Relaxed structures: AlBN2

Hydrostatic pressure was applied to AlBN2. The atoms and the lattice relaxed at each pressure.

AlBN2 (Amm2), at 1 GPa, relaxed in rev-vdW-DF2 (Quantum ESPRESSO):
{"group": "Amm2", "cell": {"a": 2.79, "b": 5.991, "c": 4.993}, "sites": [["Al", "2a", 0, 0, 0.998], ["B", "2b", 0.5, 0, 0.4932], ["N", "2a", 0, 0, 0.6331], ["N", "2b", 0.5, 0, 0.2091]]}

AlBN2 (Amm2), at 2 GPa, relaxed in rev-vdW-DF2 (Quantum ESPRESSO):
{"group": "Amm2", "cell": {"a": 2.79, "b": 5.862, "c": 4.987}, "sites": [["Al", "2a", 0, 0, 0.9981], ["B", "2b", 0.5, 0, 0.4932], ["N", "2a", 0, 0, 0.6328], ["N", "2b", 0.5, 0, 0.2092]]}

AlBN2 (Amm2), at 4 GPa, relaxed in rev-vdW-DF2 (Quantum ESPRESSO):
{"group": "Amm2", "cell": {"a": 2.789, "b": 5.659, "c": 4.977}, "sites": [["Al", "2a", 0, 0, 0.9984], ["B", "2b", 0.5, 0, 0.4932], ["N", "2a", 0, 0, 0.6323], ["N", "2b", 0.5, 0, 0.2095]]}
